Relaxed structures: IrGe

The crystal structure of IrGe was changed from Pnma to wurtzite or NiAs type. The composition was held, and the atoms and the lattice relaxed within each structure's symmetry.

IrGe (Pnma), relaxed in optB88-vdW (VASP):
{"group": "Pnma", "cell": {"a": 5.615, "b": 3.677, "c": 6.347}, "sites": [["Ge", "4c", 0.1996, 0.25, 0.4175], ["Ir", "4c", 0.0006, 0.25, 0.7869]]}

IrGe (Pnma), relaxed in HSEsol (our DFT code):
{"group": "Pnma", "cell": {"a": 5.567, "b": 3.456, "c": 6.266}, "sites": [["Ge", "4c", 0.1902, 0.25, 0.4267], ["Ir", "4c", 0.0036, 0.25, 0.7935]]}

IrGe (P63mc), unstable to distortion according to a learned potential, relaxed in PBEsol (GPAW):
{"group": "P6_3mc", "cell": {"a": 3.872, "c": 6.323}, "sites": [["Ge", "2b", "1/3", "2/3", 0.3759], ["Ir", "2b", "1/3", "2/3", 0.0001]]}

IrGe (P63mc), unstable to distortion according to a learned potential, relaxed in optB88-vdW (VASP):
{"group": "P6_3mc", "cell": {"a": 3.927, "c": 6.435}, "sites": [["Ge", "2b", "1/3", "2/3", 0.3756], ["Ir", "2b", "1/3", "2/3", 0.0004]]}

IrGe (P63mc), unstable to distortion according to a learned potential, relaxed in HSE06 (our DFT code):
{"group": "P6_3mc", "cell": {"a": 3.819, "c": 6.511}, "sites": [["Ge", "2b", "1/3", "2/3", 0.3713], ["Ir", "2b", "1/3", "2/3", 0.0047]]}

IrGe (P63mc), unstable to distortion according to a learned potential, relaxed in HSEsol (our DFT code):
{"group": "P6_3mc", "cell": {"a": 3.784, "c": 6.481}, "sites": [["Ge", "2b", "1/3", "2/3", 0.3708], ["Ir", "2b", "1/3", "2/3", 0.0052]]}

IrGe (P63/mmc), unstable to distortion according to a learned potential, relaxed in PBEsol (GPAW):
{"group": "P6_3/mmc", "cell": {"a": 3.677, "c": 5.468}, "sites": [["Ge", "2c", "1/3", "2/3", 0.25], ["Ir", "2a", 0, 0, 0]]}

IrGe (P63/mmc), unstable to distortion according to a learned potential, relaxed in optB88-vdW (VASP):
{"group": "P6_3/mmc", "cell": {"a": 3.74, "c": 5.552}, "sites": [["Ge", "2c", "1/3", "2/3", 0.25], ["Ir", "2a", 0, 0, 0]]}

IrGe (P63/mmc), unstable to distortion according to a learned potential, relaxed in HSE06 (our DFT code):
{"group": "P6_3/mmc", "cell": {"a": 3.669, "c": 5.494}, "sites": [["Ge", "2c", "1/3", "2/3", 0.25], ["Ir", "2a", 0, 0, 0]]}

IrGe (P63/mmc), unstable to distortion according to a learned potential, relaxed in HSEsol (our DFT code):
{"group": "P6_3/mmc", "cell": {"a": 3.643, "c": 5.461}, "sites": [["Ge", "2c", "1/3", "2/3", 0.25], ["Ir", "2a", 0, 0, 0]]}
